Crystal record: CsKAgSb (Ama2)

This crystal was built from CsRbAgSb (Ama2) by replacing Rb by K.

How was it computed?
Our DFT code relaxed the cell in HSE06, with our DFT code's soft PAW datasets, plane waves to 420 eV, Gaussian smearing of 0.02 eV. That geometry also served for SCAN (GPAW). A copy was also relaxed with r2SCAN (our DFT code) and the machine-learned potential PET-OMAD-S.

Computing times, on virtual CPUs of a shared AMD EPYC server
Method | k-points | One run
HSE06 (our DFT code) | 4×4×4 | 64 s on 4 CPUs
r2SCAN (our DFT code) | 4×4×4 | 70 s on 1 CPU
SCAN (GPAW) | 4×4×4 | not given
PET-OMAD-S | n/a | under 1 s on 1 CPU
One run is the wall time to compute the 8-atom cell from scratch, at fixed geometry with those k-points, plus any analysis of its bands, orbitals and charges, which differs between methods.

Spin-orbit coupling is left out of the properties listed below, though the crystal holds Sb.

What does the calculation predict?
Band gap (eV): HSE06 gives 1.71, r2SCAN gives 1.57, SCAN gives 1.46
Formation energy (eV/atom): HSE06 gives −0.443, r2SCAN gives −0.483, PET-OMAD-S gives −0.361
Volume per atom (Å³): HSE06 gives 39.49, r2SCAN gives 38.87, PET-OMAD-S gives 36.93
Bulk modulus (GPa): PET-OMAD-S gives 16
Harmonic-mean electron mass (m_e): r2SCAN gives 0.686
Shear modulus (GPa): PET-OMAD-S gives 9
Debye temperature from elasticity (K): PET-OMAD-S gives 138

VdW-DF3-opt2 in the program Quantum ESPRESSO disagrees on the harmonic-mean electron mass, giving 0.239 m_e. LDA in the program Quantum ESPRESSO disagrees on the band gap, giving 1.00 eV.

What is known of its stability?
At 0 K, HSE06 finds no imaginary vibration at the zone centre.

Where are the atoms?
data_CsKAgSb
_symmetry_space_group_name_H-M 'Ama2'
_symmetry_Int_Tables_number 40
_cell_length_a 6.651
_cell_length_b 8.522
_cell_length_c 11.149
_cell_angle_alpha 90
_cell_angle_beta 90
_cell_angle_gamma 90
loop_
_atom_site_label
_atom_site_fract_x
_atom_site_fract_y
_atom_site_fract_z
K1 0.25 0.3492 0.1629
Ag1 0 0 0.3246
Sb1 0.25 0.2497 0.8352
Cs1 0.75 0.1497 0.0007